Relaxed structures: NbRh3

The amount of Pd in NbRh3 was varied, by putting it in place of one Rh atom in cells of 32, 16 and 8 atoms. In each cell the atoms and the lattice relaxed.

NbRh3 (Pm-3m), relaxed in WC (GPAW):
{"group": "Pm-3m", "cell": {"a": 3.861}, "sites": [["Nb", "1a", 0, 0, 0], ["Rh", "3c", 0, 0.5, 0.5]]}

Pd substituting for Rh in NbRh3 (Pm-3m), 4.17% Pd, relaxed in r2SCAN (VASP):
{"group": "P4/mmm", "cell": {"a": 7.754, "c": 7.722}, "sites": [["Nb", "4j", 0.2527, 0.2527, 0], ["Nb", "4k", 0.2498, 0.2498, 0.5], ["Pd", "1a", 0, 0, 0], ["Rh", "1b", 0, 0, 0.5], ["Rh", "1c", 0.5, 0.5, 0], ["Rh", "1d", 0.5, 0.5, 0.5], ["Rh", "2e", 0, 0.5, 0.5], ["Rh", "2f", 0, 0.5, 0], ["Rh", "8s", 0, 0.2505, 0.2508], ["Rh", "8t", 0.2503, 0.5, 0.2499]]}

Pd substituting for Rh in NbRh3 (Pm-3m), 4.17% Pd, relaxed in PBEsol (VASP):
{"group": "P4/mmm", "cell": {"a": 7.703, "c": 7.674}, "sites": [["Nb", "4j", 0.2525, 0.2525, 0], ["Nb", "4k", 0.2498, 0.2498, 0.5], ["Pd", "1a", 0, 0, 0], ["Rh", "1b", 0, 0, 0.5], ["Rh", "1c", 0.5, 0.5, 0], ["Rh", "1d", 0.5, 0.5, 0.5], ["Rh", "2e", 0, 0.5, 0.5], ["Rh", "2f", 0, 0.5, 0], ["Rh", "8s", 0, 0.2504, 0.2508], ["Rh", "8t", 0.2502, 0.5, 0.2499]]}

Pd substituting for Rh in NbRh3 (Pm-3m), 8.33% Pd, relaxed in r2SCAN (VASP):
{"group": "I4/mmm", "cell": {"a": 7.772, "c": 7.705}, "sites": [["Nb", "8h", 0.2471, 0.2471, 0.5], ["Pd", "2a", 0, 0, 0], ["Rh", "2b", 0, 0, 0.5], ["Rh", "4c", 0, 0.5, 0], ["Rh", "16n", 0, 0.2502, 0.2507]]}

Pd substituting for Rh in NbRh3 (Pm-3m), 8.33% Pd, relaxed in PBEsol (VASP):
{"group": "I4/mmm", "cell": {"a": 7.719, "c": 7.658}, "sites": [["Nb", "8h", 0.2473, 0.2473, 0.5], ["Pd", "2a", 0, 0, 0], ["Rh", "2b", 0, 0, 0.5], ["Rh", "4c", 0, 0.5, 0], ["Rh", "16n", 0, 0.2502, 0.2506]]}

Pd substituting for Rh in NbRh3 (Pm-3m), 16.7% Pd, relaxed in r2SCAN (VASP):
{"group": "I4/mmm", "cell": {"a": 5.521, "c": 7.668}, "sites": [["Nb", "4c", 0, 0.5, 0], ["Pd", "2b", 0, 0, 0.5], ["Rh", "2a", 0, 0, 0], ["Rh", "8f", 0.25, 0.25, 0.25]]}

Pd substituting for Rh in NbRh3 (Pm-3m), 16.7% Pd, relaxed in PBEsol (VASP):
{"group": "I4/mmm", "cell": {"a": 5.481, "c": 7.625}, "sites": [["Nb", "4c", 0, 0.5, 0], ["Pd", "2b", 0, 0, 0.5], ["Rh", "2a", 0, 0, 0], ["Rh", "8f", 0.25, 0.25, 0.25]]}

Pd substituting for Rh in NbRh3 (Pm-3m), 16.7% Pd, relaxed in WC (GPAW):
{"group": "I4/mmm", "cell": {"a": 5.503, "c": 7.661}, "sites": [["Nb", "4c", 0, 0.5, 0], ["Pd", "2b", 0, 0, 0.5], ["Rh", "2a", 0, 0, 0], ["Rh", "8f", 0.25, 0.25, 0.25]]}
